Relaxed structures: AuIn2

In AuIn2, one In atom in 16 was replaced by Si or Cd. All runs used one cell of 24 atoms, in which the atoms and the lattice relaxed.

Si substituting for In in AuIn2 (Fm-3m), 1 in 16, relaxed in r2SCAN (VASP):
{"group": "F-43m", "cell": {"a": 13.085}, "sites": [["Au", "16e", 0.1184, 0.1184, 0.1184], ["Au", "16e", 0.1256, 0.1256, 0.6256], ["In", "4b", 0, 0, 0.5], ["In", "4c", 0.25, 0.25, 0.25], ["In", "4d", 0.25, 0.25, 0.75], ["In", "24f", 0, 0, 0.2514], ["In", "24g", 0.0016, 0.25, 0.25], ["Si", "4a", 0, 0, 0]]}

Si substituting for In in AuIn2 (Fm-3m), 1 in 16, relaxed in PBEsol (VASP):
{"group": "F-43m", "cell": {"a": 13.012}, "sites": [["Au", "16e", 0.1181, 0.1181, 0.1181], ["Au", "16e", 0.1255, 0.1255, 0.6255], ["In", "4b", 0, 0, 0.5], ["In", "4c", 0.25, 0.25, 0.25], ["In", "4d", 0.25, 0.25, 0.75], ["In", "24f", 0, 0, 0.2516], ["In", "24g", 0.0019, 0.25, 0.25], ["Si", "4a", 0, 0, 0]]}

Cd substituting for In in AuIn2 (Fm-3m), 1 in 16, relaxed in r2SCAN (VASP):
{"group": "F-43m", "cell": {"a": 13.138}, "sites": [["Au", "16e", 0.1246, 0.1246, 0.6246], ["Au", "16e", 0.1258, 0.1258, 0.1258], ["Cd", "4a", 0, 0, 0], ["In", "4b", 0, 0, 0.5], ["In", "4c", 0.25, 0.25, 0.25], ["In", "4d", 0.25, 0.25, 0.75], ["In", "24f", 0, 0, 0.248], ["In", "24g", 0.0004, 0.25, 0.75]]}

Cd substituting for In in AuIn2 (Fm-3m), 1 in 16, relaxed in PBEsol (VASP):
{"group": "F-43m", "cell": {"a": 13.055}, "sites": [["Au", "16e", 0.1246, 0.1246, 0.6246], ["Au", "16e", 0.1257, 0.1257, 0.1257], ["Cd", "4a", 0, 0, 0], ["In", "4b", 0, 0, 0.5], ["In", "4c", 0.25, 0.25, 0.25], ["In", "4d", 0.25, 0.25, 0.75], ["In", "24f", 0, 0, 0.2477], ["In", "24g", 0.0004, 0.25, 0.75]]}
